Crystal record: Ca2AlGaN2 (Ima2)

This crystal was built from Ca2InGaN2 (P4mm) by replacing In by Al, then rearranging the Ga and Al atoms into a pattern of space group Ima2.

The geometry is from r2SCAN (VASP, 520 eV cutoff) under symmetry constraints. Values from PBEsol (VASP) and the machine-learned potential PET-MAD-S 1.6 follow a separate relaxation.

Computing times, on virtual CPUs of a shared AMD EPYC server
Method | k-points | One run
r2SCAN (VASP) | 5×5×5 | 4.3 min on 16 CPUs
PBEsol (VASP) | 5×5×5 | 2.7 min on 12 CPUs
PET-MAD-S 1.6 | n/a | under 1 s on 1 CPU
One run is the wall time to compute the 24-atom cell from scratch, at fixed geometry with those k-points, plus any analysis of its bands, orbitals and charges, which differs between methods.

In a related crystal, the density of states within 0.4 eV of E_F still moved on a denser k-mesh. The density of states is a broadened average over interpolated bands, and can be 20% or more from the value at the Fermi level itself. The k-mesh alone can make changes of about 3% in the density of states, so its trend here is hardly resolved.

data_Ca2AlGaN2
_symmetry_space_group_name_H-M 'Ima2'
_symmetry_Int_Tables_number 46
_cell_length_a 7.104
_cell_length_b 7.119
_cell_length_c 15.17
_cell_angle_alpha 90
_cell_angle_beta 90
_cell_angle_gamma 90
loop_
_atom_site_label
_atom_site_fract_x
_atom_site_fract_y
_atom_site_fract_z
N1 0.25 0.2497 0.4091
N2 0.25 0.7489 0.4107
N3 0 0 0.2369
N4 0 0 0.7357
Ca1 0.25 0.2497 0.2492
Ca2 0.75 0.2498 0.2498
Ca3 0 0 0.8973
Ca4 0 0 0.3962
Ga1 0 0 0.1146
Al1 0 0 0.6176
Ga2 0.25 0.2559 0.0313
Al2 0.75 0.2487 0.029

Property | Method and value
Formation energy (eV/atom) | r2SCAN gives −0.918, PBEsol gives −0.853, PET-MAD-S 1.6 gives −0.919
Volume per atom (Å³) | r2SCAN gives 15.98, PBEsol gives 15.64, PET-MAD-S 1.6 gives 15.94
Bulk modulus (GPa) | PET-MAD-S 1.6 gives 81
Density of states within 0.4 eV of E_F (states/eV per atom) | r2SCAN gives 0.16, PBEsol gives 0.17

It has no band gap in r2SCAN.

At 0 K, PET-MAD-S 1.6 finds no imaginary vibration at the zone centre. In r2SCAN another ordering, of space group P4mm, lies 6 meV/atom lower.